Relaxed structures: AgInO2

In AgInO2, one In atom in 7 was replaced by Ge, Sn or Pb. All runs used one cell of 28 atoms, in which the atoms and the lattice relaxed.

Ge substituting for In in AgInO2 (R-3m), 1 in 7, relaxed in PBEsol:
{"group": "R-3", "cell": {"a": 8.571, "c": 18.922}, "sites": [["Ag", "3a", 0, 0, 0], ["Ag", "18f", 0.044, 0.8193, 0.6655], ["Ge", "3b", 0, 0, 0.5], ["In", "18f", 0.0512, 0.8099, 0.1665], ["O", "6c", 0, 0, 0.1089], ["O", "18f", 0.0411, 0.8308, 0.5546], ["O", "18f", 0.0499, 0.8099, 0.7757]]}

Sn substituting for In in AgInO2 (R-3m), 1 in 7, relaxed in PBEsol:
{"group": "R-3", "cell": {"a": 8.683, "c": 18.973}, "sites": [["Ag", "3a", 0, 0, 0], ["Ag", "18f", 0.045, 0.8135, 0.6669], ["In", "18f", 0.0472, 0.81, 0.1664], ["O", "6c", 0, 0, 0.1089], ["O", "18f", 0.0451, 0.8175, 0.5565], ["O", "18f", 0.047, 0.8086, 0.7766], ["Sn", "3b", 0, 0, 0.5]]}

Pb substituting for In in AgInO2 (R-3m), 1 in 7, relaxed in PBEsol:
{"group": "R-3", "cell": {"a": 8.767, "c": 18.923}, "sites": [["Ag", "3a", 0, 0, 0], ["Ag", "18f", 0.0507, 0.8009, 0.6675], ["In", "18f", 0.0447, 0.81, 0.1671], ["O", "6c", 0, 0, 0.1099], ["O", "18f", 0.0456, 0.8073, 0.7766], ["O", "18f", 0.0502, 0.8027, 0.5584], ["Pb", "3b", 0, 0, 0.5]]}
